Relaxed structures: SiO2

A uniaxial stress strained SiO2 along [0001]. Positive strain is tensile. The atoms and the rest of the lattice relaxed, so that the only stress is the imposed one.

SiO2 (P3221), -1.2% uniaxial strain along [0001], relaxed in PBEsol (VASP):
{"group": "P3_221", "cell": {"a": 4.967, "c": 5.387}, "sites": [["O", "6c", 0.1444, 0.7317, 0.5496], ["Si", "3a", 0, 0.4691, "1/3"]]}

SiO2 (P3221), +1.2% uniaxial strain along [0001], relaxed in PBEsol (VASP):
{"group": "P3_221", "cell": {"a": 4.951, "c": 5.518}, "sites": [["O", "6c", 0.1499, 0.7365, 0.5439], ["Si", "3a", 0, 0.4725, "1/3"]]}

SiO2 (P3221), +2.4% uniaxial strain along [0001], relaxed in PBEsol (VASP):
{"group": "P3_221", "cell": {"a": 4.955, "c": 5.584}, "sites": [["O", "6c", 0.1555, 0.7415, 0.5394], ["Si", "3a", 0, 0.4754, "1/3"]]}

SiO2 (P3221), +2.4% uniaxial strain along [0001], other dimensions held, relaxed in PBEsol (VASP):
{"group": "P3_221", "cell": {"a": 4.958, "c": 5.584}, "sites": [["O", "6c", 0.1561, 0.742, 0.539], ["Si", "3a", 0, 0.4756, "1/3"]]}
